Relaxed structures from a DFT study of Ga on Pb's site in PbTiO3 (P4mm)

They can include metastable forms and reference structures, such as a clean host or a free molecule. Learned potentials proposed many of the starting structures, and made any amorphous part.

A periodic cell (GaO36Pb11Ti12, net moment 1 μB), relaxed in DD-RSH-CAM:
60
Lattice="7.6846 -3.8423 4.4826 3.8423 7.6846 -4.4826 -3.8423 7.6846 4.4826" pbc="T T T"
Ga 3.84 7.684 -3.68
O 3.843 5.841 -2.844
Ti 5.798 5.739 -2.363
O 1.916 5.748 -0.657
O 5.783 5.759 -0.659
O 1.921 9.622 -0.657
O 1.993 1.978 -0.628
Pb -0.015 3.804 0.11
Pb 3.856 3.849 0.108
Pb 7.741 3.842 0.11
Pb -0.017 7.688 0.141
Pb 7.678 7.706 0.13
Pb 3.862 11.527 0.132
Pb -0.01 11.572 0.115
Pb 3.849 7.698 0.158
O 1.842 0 1.636
O -0.001 1.841 1.634
O 9.684 3.843 1.636
O 5.77 0.007 1.658
O 3.833 1.901 1.661
O 7.694 1.94 1.669
O 1.899 3.834 1.662
O 5.754 3.837 1.651
O 7.692 5.739 1.674
O -0.002 5.765 1.655
O 3.834 5.758 1.656
O 1.921 7.686 1.664
O 5.759 7.679 1.664
O 0.001 9.603 1.659
O 3.838 9.606 1.666
O 1.9 11.539 1.676
Ti 5.762 1.921 2.114
Ti 9.578 1.891 2.122
Ti 1.951 1.952 2.107
Ti 1.908 5.764 2.112
Ti 5.753 5.751 2.117
Ti 9.577 5.795 2.122
Ti 1.913 9.604 2.123
Ti 5.771 9.613 2.165
O 1.937 1.933 3.813
O 5.759 1.918 3.819
O 1.916 5.761 3.818
O 5.753 5.758 3.821
O 1.917 9.603 3.829
O 5.713 -1.853 3.855
O -1.848 5.708 3.856
O 5.71 9.548 3.856
Pb -0.037 7.675 4.59
Pb 3.83 7.665 4.604
Pb 3.845 3.847 4.669
O 5.781 -0.008 6.154
O 3.846 1.904 6.177
O 1.908 3.85 6.178
O 5.776 3.843 6.173
O -0.005 5.786 6.155
O 3.849 5.782 6.175
O 5.785 7.695 6.154
Ti 5.768 1.93 6.645
Ti 1.936 5.773 6.644
Ti 5.771 5.758 6.644

A periodic cell (GaO36Pb11Ti12, charge -1), relaxed in DD-RSH-CAM:
60
Lattice="7.6846 -3.8423 4.4826 3.8423 7.6846 -4.4826 -3.8423 7.6846 4.4826" pbc="T T T"
Ga 3.841 7.695 -4.183
O 3.844 5.754 -2.779
Ti 5.755 5.78 -2.351
O 2.01 2.004 -0.634
O 1.926 5.757 -0.646
O 5.781 5.773 -0.643
O 1.929 9.611 -0.645
Pb -0.007 3.804 0.138
Pb 3.838 3.833 0.121
Pb 7.73 3.846 0.147
Pb -0.008 7.687 0.141
Pb 3.847 7.695 0.147
Pb 7.691 7.689 0.137
Pb 3.844 11.536 0.136
Pb 0 11.572 0.146
O 0 5.756 1.649
O 1.93 0.002 1.696
O 5.747 0.002 1.667
O 0.001 1.923 1.689
O 3.844 1.929 1.659
O 7.682 1.911 1.667
O 1.922 3.844 1.653
O 5.773 3.845 1.665
O 9.599 3.843 1.696
O 3.842 5.767 1.664
O 7.683 5.769 1.669
O 1.913 7.685 1.661
O 5.756 7.685 1.667
O 0.001 9.611 1.655
O 3.84 9.593 1.67
O 1.925 11.527 1.674
Ti 1.913 1.912 2.122
Ti 5.761 1.923 2.12
Ti 9.62 1.935 2.129
Ti 1.919 5.756 2.114
Ti 5.765 5.761 2.124
Ti 9.62 5.756 2.13
Ti 1.921 9.611 2.123
Ti 5.763 9.606 2.165
O 1.932 1.93 3.828
O 5.758 1.926 3.826
O -1.828 5.684 3.849
O 1.913 5.744 3.818
O 5.763 5.761 3.829
O 1.918 9.607 3.829
O 5.684 -1.842 3.856
O 5.689 9.523 3.859
Pb -0.039 7.678 4.626
Pb 3.845 7.689 4.626
Pb 3.834 3.842 4.679
O 5.763 0.001 6.146
O 0.001 5.759 6.146
O 5.76 7.685 6.143
O 3.842 1.908 6.183
O 1.905 3.842 6.182
O 5.783 3.844 6.167
O 3.841 5.774 6.176
Ti 5.767 1.917 6.638
Ti 1.916 5.769 6.644
Ti 5.766 5.77 6.637
